Relaxed structures: TiFe3Al2

Biaxial strain was applied to TiFe3Al2 in the (001) plane. Positive strain is tensile. The atoms and the rest of the lattice relaxed, so that the only stress is the imposed one.

TiFe3Al2 (P4/mmm), spin-polarized, relaxed in MS2 (GPAW):
{"group": "P4/mmm", "cell": {"a": 2.916, "c": 8.591}, "sites": [["Al", "2g", 0, 0, 0.3293], ["Fe", "1d", 0.5, 0.5, 0.5], ["Fe", "2h", 0.5, 0.5, 0.1687], ["Ti", "1a", 0, 0, 0]]}

TiFe3Al2 (P4/mmm), -1.2% biaxial strain in the (001) plane, spin-polarized, relaxed in PBEsol (VASP):
{"group": "P4/mmm", "cell": {"a": 2.847, "c": 8.641}, "sites": [["Al", "2g", 0, 0, 0.332], ["Fe", "1d", 0.5, 0.5, 0.5], ["Fe", "2h", 0.5, 0.5, 0.1674], ["Ti", "1a", 0, 0, 0]]}

TiFe3Al2 (P4/mmm), -1.2% biaxial strain in the (001) plane, spin-polarized, relaxed in MS2 (GPAW):
{"group": "P4/mmm", "cell": {"a": 2.881, "c": 8.662}, "sites": [["Al", "2g", 0, 0, 0.3295], ["Fe", "1d", 0.5, 0.5, 0.5], ["Fe", "2h", 0.5, 0.5, 0.1679], ["Ti", "1a", 0, 0, 0]]}

TiFe3Al2 (P4/mmm), -2.4% biaxial strain in the (001) plane, spin-polarized, relaxed in PBEsol (VASP):
{"group": "P4/mmm", "cell": {"a": 2.812, "c": 8.744}, "sites": [["Al", "2g", 0, 0, 0.3316], ["Fe", "1d", 0.5, 0.5, 0.5], ["Fe", "2h", 0.5, 0.5, 0.1669], ["Ti", "1a", 0, 0, 0]]}

TiFe3Al2 (P4/mmm), -2.4% biaxial strain in the (001) plane, spin-polarized, relaxed in MS2 (GPAW):
{"group": "P4/mmm", "cell": {"a": 2.846, "c": 8.915}, "sites": [["Al", "2g", 0, 0, 0.3243], ["Fe", "1d", 0.5, 0.5, 0.5], ["Fe", "2h", 0.5, 0.5, 0.1642], ["Ti", "1a", 0, 0, 0]]}

TiFe3Al2 (P4/mmm), -3.6% biaxial strain in the (001) plane, spin-polarized, relaxed in PBEsol (VASP):
{"group": "P4/mmm", "cell": {"a": 2.778, "c": 8.847}, "sites": [["Al", "2g", 0, 0, 0.3312], ["Fe", "1d", 0.5, 0.5, 0.5], ["Fe", "2h", 0.5, 0.5, 0.1665], ["Ti", "1a", 0, 0, 0]]}

TiFe3Al2 (P4/mmm), -3.6% biaxial strain in the (001) plane, spin-polarized, relaxed in MS2 (GPAW):
{"group": "P4/mmm", "cell": {"a": 2.811, "c": 8.997}, "sites": [["Al", "2g", 0, 0, 0.3244], ["Fe", "1d", 0.5, 0.5, 0.5], ["Fe", "2h", 0.5, 0.5, 0.1639], ["Ti", "1a", 0, 0, 0]]}

TiFe3Al2 (P4/mmm), -3.6% biaxial strain in the (001) plane, other dimensions held, spin-polarized, relaxed in PBEsol (VASP):
{"group": "P4/mmm", "cell": {"a": 2.778, "c": 8.547}, "sites": [["Al", "2g", 0, 0, 0.3331], ["Fe", "1d", 0.5, 0.5, 0.5], ["Fe", "2h", 0.5, 0.5, 0.1677], ["Ti", "1a", 0, 0, 0]]}

TiFe3Al2 (P4/mmm), -3.6% biaxial strain in the (001) plane, other dimensions held, spin-polarized, relaxed in MS2 (GPAW):
{"group": "P4/mmm", "cell": {"a": 2.811, "c": 8.59}, "sites": [["Al", "2g", 0, 0, 0.3308], ["Fe", "1d", 0.5, 0.5, 0.5], ["Fe", "2h", 0.5, 0.5, 0.1681], ["Ti", "1a", 0, 0, 0]]}
